Relaxed structures: RbMgAsCl6

In RbMgAsCl6, a fraction x of the Cl atoms was replaced by Br. Every composition used one cell of 9 atoms with 6 of these sites, and the atoms and the lattice relaxed.

RbMgAsCl6 (P312), relaxed in HSE06 (our DFT code):
{"group": "P312", "cell": {"a": 6.528, "c": 7.404}, "sites": [["As", "1f", "2/3", "1/3", 0.5], ["Cl", "6l", 0.3343, 0.0391, 0.3075], ["Mg", "1b", 0, 0, 0.5], ["Rb", "1c", "1/3", "2/3", 0]]}

RbMgAsCl6 (P312), relaxed in BEEF-vdW (VASP):
{"group": "P312", "cell": {"a": 6.641, "c": 7.261}, "sites": [["As", "1f", "2/3", "1/3", 0.5], ["Cl", "6l", 0.3326, 0.0426, 0.3], ["Mg", "1b", 0, 0, 0.5], ["Rb", "1c", "1/3", "2/3", 0]]}

RbMgAsCl6 (P312), relaxed in LDA (VASP):
{"group": "P312", "cell": {"a": 6.355, "c": 7.079}, "sites": [["As", "1f", "2/3", "1/3", 0.5], ["Cl", "6l", 0.3313, 0.0332, 0.2994], ["Mg", "1b", 0, 0, 0.5], ["Rb", "1c", "1/3", "2/3", 0]]}

RbMgAsCl6 (P312), relaxed in r2SCAN+SOC (our DFT code):
{"group": "P312", "cell": {"a": 6.497, "c": 7.381}, "sites": [["As", "1f", "2/3", "1/3", 0.5], ["Cl", "6l", 0.3329, 0.0352, 0.3062], ["Mg", "1b", 0, 0, 0.5], ["Rb", "1c", "1/3", "2/3", 0]]}

RbMgAsCl6 (P312), relaxed in sX-LDA (VASP):
{"group": "P312", "cell": {"a": 6.332, "c": 7.164}, "sites": [["As", "1f", "2/3", "1/3", 0.5], ["Cl", "6l", 0.3321, 0.0334, 0.3043], ["Mg", "1b", 0, 0, 0.5], ["Rb", "1c", "1/3", "2/3", 0]]}

RbMgAsBrCl5 (P1), relaxed in PBEsol (our DFT code):
9
Lattice="6.433 0.0064 0.2155 -3.2108 5.7134 -0.0965 0.2423 0.0148 7.3652" pbc="T T T"
Br -0.688 5.709 2.081
Cl -0.955 2.093 2.296
Cl 2.253 3.609 2.375
As 0.149 3.816 3.69
Mg 3.372 1.932 3.846
Cl 4.123 0.017 5.24
Cl 1.304 2.159 5.196
Cl 4.517 3.601 5.295
Rb 6.459 0.024 7.499

RbMgAsBrCl5 (P1), relaxed in r2SCAN (our DFT code):
9
Lattice="6.4568 0.0062 0.2362 -3.2228 5.7581 -0.1067 0.2647 0.0148 7.4307" pbc="T T T"
Br -0.67 5.75 2.094
Cl -0.937 2.113 2.33
Cl 2.285 3.627 2.412
As 0.159 3.847 3.717
Mg 3.394 1.944 3.899
Cl 1.311 2.167 5.236
Cl 4.157 0.029 5.287
Cl 4.533 3.638 5.342
Rb 6.485 0.023 7.591

RbMgAsBrCl5 (P1), relaxed in BEEF-vdW (VASP):
9
Lattice="6.6168 0.007 0.2093 -3.3023 5.8758 -0.0878 0.2429 0.0226 7.3327" pbc="T T T"
Br -0.676 5.857 2.037
Cl -1.022 2.195 2.268
Cl 2.289 3.65 2.326
As 0.141 3.932 3.66
Mg 3.457 2.005 3.859
Cl 4.218 0.035 5.216
Cl 1.38 2.255 5.229
Cl 4.667 3.688 5.306
Rb 6.635 0.034 7.456

RbMgAsBrCl5 (P1), relaxed in r2SCAN+SOC (our DFT code):
9
Lattice="6.4567 0.0061 0.2389 -3.2229 5.7595 -0.1078 0.2678 0.0151 7.4302" pbc="T T T"
Br -0.668 5.751 2.093
Cl -0.934 2.114 2.33
Cl 2.287 3.627 2.412
As 0.161 3.848 3.716
Mg 3.396 1.945 3.901
Cl 1.312 2.167 5.237
Cl 4.158 0.029 5.289
Cl 4.533 3.64 5.344
Rb 6.486 0.023 7.593

RbMgAsBrCl5 (P1), relaxed in LDA (CP2K):
9
Lattice="6.3041 0.0078 0.2707 -3.145 5.6951 -0.1263 0.307 0.0122 7.1761" pbc="T T T"
Br -0.636 5.693 1.935
Cl -0.837 2.055 2.209
Cl 2.297 3.626 2.312
As 0.185 3.813 3.595
Mg 3.343 1.905 3.763
Cl 1.28 2.182 5.116
Cl 4.029 0.013 5.209
Cl 4.443 3.574 5.245
Rb 6.371 0.019 7.345

RbMgAsBr3Cl3 (P1), relaxed in PBEsol (our DFT code):
9
Lattice="6.6172 0.0141 0.0118 -3.2963 5.7546 0.0226 0.0133 0.037 7.4624" pbc="T T T"
Rb 6.25 0.021 0.115
Br -0.772 5.761 2.094
Cl 2.14 3.583 2.332
Cl -1.152 2.171 2.36
Mg 3.38 1.937 3.7
As 0.054 3.861 3.752
Cl 0.946 5.788 5.078
Br 1.255 2.114 5.311
Br -2.06 3.741 5.267

RbMgAsBr3Cl3 (P1), relaxed in r2SCAN (our DFT code):
9
Lattice="6.6589 0.0145 0.0217 -3.3169 5.8014 0.0194 0.0244 0.0393 7.5104" pbc="T T T"
Rb 6.269 0.021 0.12
Br -0.777 5.805 2.103
Cl -1.143 2.18 2.393
Cl 2.182 3.608 2.358
Mg 3.403 1.949 3.718
As 0.054 3.893 3.784
Cl 4.267 0.046 5.084
Br -2.061 3.777 5.295
Br 1.271 2.141 5.352

RbMgAsBr3Cl3 (P1), relaxed in BEEF-vdW (VASP):
9
Lattice="6.817 0.0139 0.0134 -3.3965 5.9374 0.0342 0.0154 0.0548 7.4134" pbc="T T T"
Rb 6.424 0.025 0.118
Br -0.767 5.937 2.03
Cl -1.199 2.266 2.344
Cl 2.216 3.646 2.284
Mg 3.467 1.999 3.644
As 0.038 3.99 3.754
Cl 4.31 0.067 5.033
Br -2.08 3.834 5.285
Br 1.337 2.26 5.353

RbMgAsBr3Cl3 (P1), relaxed in LDA (VASP):
9
Lattice="6.4967 0.0203 0.018 -3.2307 5.6817 0.0175 0.0204 0.0355 7.1804" pbc="T T T"
Rb 6.144 0.025 0.135
Br 2.499 0.018 1.923
Cl -1.133 2.152 2.226
Cl 2.111 3.518 2.198
Mg 3.32 1.91 3.574
As 0.058 3.818 3.609
Cl 4.195 0.05 4.9
Br -2.048 3.708 5.116
Br 1.23 2.069 5.164

RbMgAsBr3Cl3 (P1), relaxed in r2SCAN+SOC (our DFT code):
9
Lattice="6.658 0.0131 0.0241 -3.3176 5.8047 0.0167 0.0271 0.0374 7.5077" pbc="T T T"
Rb 6.266 0.019 0.124
Br -0.775 5.805 2.098
Cl -1.14 2.18 2.392
Cl 2.185 3.606 2.355
Mg 3.403 1.948 3.717
As 0.055 3.894 3.782
Cl 4.266 0.047 5.085
Br -2.061 3.78 5.29
Br 1.271 2.143 5.352

RbMgAsBr3Cl3 (P1), relaxed in sX-LDA (VASP):
9
Lattice="6.4857 0.0082 0.0158 -3.2357 5.6566 0.0152 0.0178 0.0302 7.2892" pbc="T T T"
Rb 6.13 0.011 0.117
Br -0.761 5.659 2.018
Cl -1.123 2.122 2.306
Cl 2.112 3.507 2.269
Mg 3.308 1.892 3.616
As 0.049 3.79 3.663
Cl 4.168 0.045 4.948
Br -2.033 3.691 5.145
Br 1.222 2.064 5.199

RbMgAsBr5Cl (P1), relaxed in PBEsol (our DFT code):
9
Lattice="6.7315 0.0648 0.064 -3.3095 5.8497 0.0925 0.072 0.1612 7.6123" pbc="T T T"
Rb 3.34 5.777 0.272
Br 2.589 0.156 2.23
Br -1.14 2.311 2.273
Cl 2.193 3.794 2.505
Mg 3.413 2.108 3.833
As 0.083 4.015 3.893
Br 1.26 2.209 5.395
Br 4.643 3.894 5.405
Br 1.017 5.954 5.427

RbMgAsBr5Cl (P1), relaxed in r2SCAN (our DFT code):
9
Lattice="6.7852 0.0682 0.0675 -3.3334 5.8986 0.0961 0.0759 0.1684 7.6637" pbc="T T T"
Rb 3.363 5.825 0.274
Br 2.605 0.166 2.248
Br -1.138 2.327 2.296
Cl 2.226 3.831 2.538
Mg 3.442 2.129 3.851
As 0.083 4.051 3.928
Br 1.274 2.239 5.433
Br 4.687 3.927 5.44
Br 1.022 6.012 5.464

RbMgAsBr5Cl (P1), relaxed in BEEF-vdW (VASP):
9
Lattice="6.9523 0.0621 0.0635 -3.4224 6.0508 0.0956 0.074 0.1717 7.5528" pbc="T T T"
Rb 3.435 5.973 0.277
Br 2.711 0.156 2.16
Br -1.193 2.417 2.222
Cl 2.265 3.867 2.449
Mg 3.509 2.174 3.766
As 0.071 4.15 3.884
Br 1.341 2.359 5.424
Br 4.83 3.979 5.399
Br 0.977 6.178 5.427

RbMgAsBr5Cl (P1), relaxed in r2SCAN+SOC (our DFT code):
9
Lattice="6.7858 0.0675 0.0679 -3.3343 5.8998 0.096 0.0763 0.1685 7.6655" pbc="T T T"
Rb 3.363 5.825 0.275
Br 2.604 0.166 2.248
Br -1.138 2.326 2.298
Cl 2.228 3.831 2.538
Mg 3.441 2.129 3.851
As 0.082 4.052 3.93
Br 1.275 2.239 5.436
Br 4.687 3.929 5.441
Br 1.022 6.014 5.465

RbMgAsBr5Cl (P1), relaxed in LDA (CP2K):
9
Lattice="6.6869 0.1091 0.0641 -3.2488 5.8101 0.1039 0.0752 0.1824 7.3141" pbc="T T T"
Rb 3.365 5.786 0.335
Br 2.647 0.204 2.046
Br -1.139 2.381 2.084
Cl 2.166 3.769 2.365
Mg 3.43 2.129 3.73
As 0.104 4.016 3.738
Br 1.229 2.178 5.233
Br 4.609 3.946 5.269
Br 1.079 5.917 5.296

RbMgAsBr6 (P312), relaxed in PBEsol (our DFT code):
{"group": "P312", "cell": {"a": 6.824, "c": 7.687}, "sites": [["As", "1f", "2/3", "1/3", 0.5], ["Br", "6l", 0.3346, 0.0344, 0.3014], ["Mg", "1b", 0, 0, 0.5], ["Rb", "1c", "1/3", "2/3", 0]]}

RbMgAsBr6 (P312), relaxed in r2SCAN (our DFT code):
{"group": "P312", "cell": {"a": 6.882, "c": 7.744}, "sites": [["As", "1f", "2/3", "1/3", 0.5], ["Br", "6l", 0.3343, 0.0341, 0.3023], ["Mg", "1b", 0, 0, 0.5], ["Rb", "1c", "1/3", "2/3", 0]]}

RbMgAsBr6 (P312), relaxed in BEEF-vdW (VASP):
{"group": "P312", "cell": {"a": 7.057, "c": 7.615}, "sites": [["As", "1f", "2/3", "1/3", 0.5], ["Br", "6l", 0.3337, 0.0423, 0.2951], ["Mg", "1b", 0, 0, 0.5], ["Rb", "1c", "1/3", "2/3", 0]]}

RbMgAsBr6 (P312), relaxed in r2SCAN+SOC (our DFT code):
{"group": "P312", "cell": {"a": 6.883, "c": 7.744}, "sites": [["As", "1f", "2/3", "1/3", 0.5], ["Br", "6l", 0.3342, 0.0341, 0.3022], ["Mg", "1b", 0, 0, 0.5], ["Rb", "1c", "1/3", "2/3", 0]]}

RbMgAsBr6 (P312), relaxed in LDA (CP2K):
{"group": "P312", "cell": {"a": 6.783, "c": 7.464}, "sites": [["As", "1f", "2/3", "1/3", 0.5], ["Br", "6l", 0.3359, 0.0346, 0.2941], ["Mg", "1b", 0, 0, 0.5], ["Rb", "1c", "1/3", "2/3", 0]]}
